Computed properties of Ti2Ni2Sn (P42/mnm)

The starting structure is a calculated one from the Materials Cloud three-dimensional crystals database, as copied in the data set Massive Atomic Diversity.

Our DFT code relaxed the cell in r2SCAN, with our DFT code's soft PAW datasets, plane waves to 500 eV, Gaussian smearing of 0.1 eV. That geometry also served for the hybrid HSE06 (our DFT code). A copy was also relaxed with PBEsol (our DFT code) and the machine-learned potential MACE-MPA-0.

Computing times, on virtual CPUs of a shared AMD EPYC server
Method | k-points | One run
r2SCAN (our DFT code) | 4×4×5 | 88 s on 1 CPU
r2SCAN (VASP) | 4×4×5 | not given
PBEsol (our DFT code) | 4×4×5 | 58 s on 1 CPU
r2SCAN (our DFT code, second run) | 4×4×5 | 60 s on 1 CPU
HSE06 (our DFT code) | 4×4×5 | 62 s on 8 CPUs
HISS (our DFT code) | 4×4×5 | 72 s on 8 CPUs
MACE-MPA-0 | n/a | under 1 s on 1 CPU
One run is the wall time to compute the 20-atom cell from scratch, at fixed geometry with those k-points, plus any analysis of its bands, orbitals and charges, which differs between methods.

The properties listed below are for a state with no moment on Ni. HSE06 tends to make a metal's bands too wide and its moments too large, so a GGA is often nearer to measurement. The density of states is a broadened average over interpolated bands, and can be 20% or more from the value at the Fermi level itself.

The crystal is tetragonal, P42/mnm (No. 136), with a = 6.766 Å, c = 6.413 Å. Its sites are Ti 4f (0.145, 0.145, 0), 4g (0.317, 0.683, 0); Ni 8j (0.372, 0.372, 0.206); Sn 4d (0, 1/2, 1/4).

Property | Method and value
Formation energy (eV/atom) | r2SCAN gives −0.503, PBEsol gives −0.543, MACE-MPA-0 gives −0.484
Volume per atom (Å³) | r2SCAN gives 14.68, PBEsol gives 14.43, MACE-MPA-0 gives 14.86
Bulk modulus (GPa) | PBEsol gives 160, MACE-MPA-0 gives 138
Density of states within 0.4 eV of E_F (states/eV per atom) | r2SCAN gives 0.53, HSE06 gives 0.34, PBEsol gives 0.61
Shear modulus (GPa) | PBEsol gives 78, MACE-MPA-0 gives 55
Debye temperature from elasticity (K) | PBEsol gives 436, MACE-MPA-0 gives 370
Highest phonon at Γ (cm⁻¹) | PBEsol gives 281, MACE-MPA-0 gives 249

It has no band gap in r2SCAN, and the states at the Fermi level are mainly Ti d and Ni d. It has none in HSE06 or HISS either.

At 0 K, PBEsol finds no imaginary vibration at the zone centre.